Relaxed structures: SnPtS2Se2

A uniaxial stress strained SnPtS2Se2 along [1-100]. Positive strain is tensile. Indices refer to the conventional cell of the ordered crystal (P3m1). The atoms and the rest of the lattice relaxed, so that the only stress is the imposed one.

SnPtS2Se2 (P3m1), relaxed in r2SCAN+D3(BJ) (VASP):
{"group": "P3m1", "cell": {"a": 3.679, "c": 23.103}, "sites": [["Pt", "1c", "2/3", "1/3", 0.3091], ["Pt", "1c", "2/3", "1/3", 0.8101], ["S", "1b", "1/3", "2/3", 0.2578], ["S", "1b", "1/3", "2/3", 0.4952], ["S", "1b", "1/3", "2/3", 0.7588], ["S", "1c", "2/3", "1/3", 0.1319], ["Se", "1a", 0, 0, 0.3654], ["Se", "1a", 0, 0, 0.8664], ["Se", "1b", "1/3", "2/3", 0.9989], ["Se", "1c", "2/3", "1/3", 0.6284], ["Sn", "1a", 0, 0, 0.0691], ["Sn", "1a", 0, 0, 0.5588]]}

SnPtS2Se2 (P3m1), -1.2% uniaxial strain along [1-100], relaxed in r2SCAN+D3(BJ) (VASP):
{"group": "Cm", "cell": {"a": 6.297, "b": 3.691, "c": 23.213, "beta": 90.2}, "sites": [["Pt", "2a", 0.3296, 0, 0.19], ["Pt", "2a", 0.3304, 0, 0.691], ["S", "2a", 0.0051, 0, 0.5045], ["S", "2a", 0.3347, 0, 0.8682], ["S", "2a", 0.4956, 0.5, 0.2414], ["S", "2a", 0.4964, 0.5, 0.7424], ["Se", "2a", 0.0044, 0, 0.001], ["Se", "2a", 0.1639, 0.5, 0.1336], ["Se", "2a", 0.1647, 0.5, 0.6346], ["Se", "2a", 0.3353, 0, 0.3715], ["Sn", "2a", 0.1693, 0.5, 0.9309], ["Sn", "2a", 0.1706, 0.5, 0.441]]}

SnPtS2Se2 (P3m1), -1.2% uniaxial strain along [1-100], relaxed in PBE+D3(BJ) (VASP):
{"group": "Cm", "cell": {"a": 6.326, "b": 3.708, "c": 22.34, "beta": 90.18}, "sites": [["Pt", "2a", 0.3307, 0, 0.6907], ["Pt", "2a", 0.3307, 0, 0.189], ["S", "2a", 0.0039, 0, 0.5084], ["S", "2a", 0.3344, 0, 0.866], ["S", "2a", 0.4966, 0.5, 0.7437], ["S", "2a", 0.4966, 0.5, 0.242], ["Se", "2a", 0.0043, 0, 0.0055], ["Se", "2a", 0.1651, 0.5, 0.6323], ["Se", "2a", 0.1652, 0.5, 0.1305], ["Se", "2a", 0.3341, 0, 0.3687], ["Sn", "2a", 0.1691, 0.5, 0.9316], ["Sn", "2a", 0.1693, 0.5, 0.4416]]}

SnPtS2Se2 (P3m1), +1.2% uniaxial strain along [1-100], relaxed in r2SCAN+D3(BJ) (VASP):
{"group": "Cm", "cell": {"a": 6.449, "b": 3.669, "c": 22.984, "beta": 90.16}, "sites": [["Pt", "2a", 0.1645, 0.5, 0.6908], ["Pt", "2a", 0.1647, 0.5, 0.1897], ["S", "2a", 0.0028, 0, 0.505], ["S", "2a", 0.1677, 0.5, 0.8681], ["S", "2a", 0.4972, 0.5, 0.742], ["S", "2a", 0.4974, 0.5, 0.2409], ["Se", "2a", 0.0034, 0, 0.0013], ["Se", "2a", 0.1673, 0.5, 0.3716], ["Se", "2a", 0.3321, 0, 0.6347], ["Se", "2a", 0.3324, 0, 0.1335], ["Sn", "2a", 0.3353, 0, 0.931], ["Sn", "2a", 0.3354, 0, 0.4413]]}

SnPtS2Se2 (P3m1), +1.2% uniaxial strain along [1-100], relaxed in PBE+D3(BJ) (VASP):
{"group": "Cm", "cell": {"a": 6.48, "b": 3.686, "c": 22.084, "beta": 90.18}, "sites": [["Pt", "2a", 0.1641, 0.5, 0.6905], ["Pt", "2a", 0.1641, 0.5, 0.1885], ["S", "2a", 0.0034, 0, 0.5091], ["S", "2a", 0.168, 0.5, 0.866], ["S", "2a", 0.4969, 0.5, 0.7433], ["S", "2a", 0.4969, 0.5, 0.2415], ["Se", "2a", 0.0042, 0, 0.0061], ["Se", "2a", 0.1673, 0.5, 0.3688], ["Se", "2a", 0.3318, 0, 0.6323], ["Se", "2a", 0.3318, 0, 0.1303], ["Sn", "2a", 0.3357, 0, 0.4419], ["Sn", "2a", 0.3358, 0, 0.9318]]}

SnPtS2Se2 (P3m1), +2.4% uniaxial strain along [1-100], relaxed in r2SCAN+D3(BJ) (VASP):
{"group": "Cm", "cell": {"a": 6.526, "b": 3.659, "c": 22.861, "beta": 90.31}, "sites": [["Pt", "2a", 0.1619, 0.5, 0.1896], ["Pt", "2a", 0.1621, 0.5, 0.6907], ["S", "2a", 0.0057, 0, 0.5052], ["S", "2a", 0.1696, 0.5, 0.8681], ["S", "2a", 0.4942, 0.5, 0.2407], ["S", "2a", 0.4944, 0.5, 0.7418], ["Se", "2a", 0.0071, 0, 0.0015], ["Se", "2a", 0.1683, 0.5, 0.3716], ["Se", "2a", 0.3305, 0, 0.1335], ["Se", "2a", 0.3307, 0, 0.6347], ["Sn", "2a", 0.3378, 0, 0.4414], ["Sn", "2a", 0.3378, 0, 0.931]]}

SnPtS2Se2 (P3m1), +2.4% uniaxial strain along [1-100], relaxed in PBE+D3(BJ) (VASP):
{"group": "Cm", "cell": {"a": 6.557, "b": 3.677, "c": 21.947, "beta": 90.35}, "sites": [["Pt", "2a", 0.162, 0.5, 0.6903], ["Pt", "2a", 0.162, 0.5, 0.1883], ["S", "2a", 0.0065, 0, 0.5094], ["S", "2a", 0.1687, 0.5, 0.866], ["S", "2a", 0.4943, 0.5, 0.7431], ["S", "2a", 0.4943, 0.5, 0.2412], ["Se", "2a", 0.0074, 0, 0.0064], ["Se", "2a", 0.1681, 0.5, 0.3687], ["Se", "2a", 0.3305, 0, 0.1302], ["Se", "2a", 0.3305, 0, 0.6322], ["Sn", "2a", 0.3375, 0, 0.9319], ["Sn", "2a", 0.3381, 0, 0.4421]]}

SnPtS2Se2 (P3m1), +2.4% uniaxial strain along [1-100], other dimensions held, relaxed in r2SCAN+D3(BJ) (VASP):
{"group": "Cm", "cell": {"a": 6.526, "b": 3.679, "c": 23.101, "beta": 90.0}, "sites": [["Pt", "2a", 0.1633, 0.5, 0.6908], ["Pt", "2a", 0.1633, 0.5, 0.1897], ["S", "2a", 0.0033, 0, 0.5043], ["S", "2a", 0.1695, 0.5, 0.8688], ["S", "2a", 0.495, 0.5, 0.7412], ["S", "2a", 0.4951, 0.5, 0.2401], ["Se", "2a", 0.0042, 0, 0.0007], ["Se", "2a", 0.1687, 0.5, 0.3722], ["Se", "2a", 0.3322, 0, 0.6355], ["Se", "2a", 0.3323, 0, 0.1344], ["Sn", "2a", 0.3365, 0, 0.931], ["Sn", "2a", 0.3366, 0, 0.4413]]}

SnPtS2Se2 (P3m1), +2.4% uniaxial strain along [1-100], other dimensions held, relaxed in PBE+D3(BJ) (VASP):
{"group": "Cm", "cell": {"a": 6.557, "b": 3.697, "c": 22.215, "beta": 90.0}, "sites": [["Pt", "2a", 0.1624, 0.5, 0.1884], ["Pt", "2a", 0.1628, 0.5, 0.6904], ["S", "2a", 0.0043, 0, 0.5083], ["S", "2a", 0.1697, 0.5, 0.8669], ["S", "2a", 0.4941, 0.5, 0.2405], ["S", "2a", 0.4946, 0.5, 0.7424], ["Se", "2a", 0.0054, 0, 0.0056], ["Se", "2a", 0.169, 0.5, 0.3694], ["Se", "2a", 0.3314, 0, 0.1311], ["Se", "2a", 0.3319, 0, 0.6331], ["Sn", "2a", 0.3372, 0, 0.932], ["Sn", "2a", 0.3373, 0, 0.4419]]}
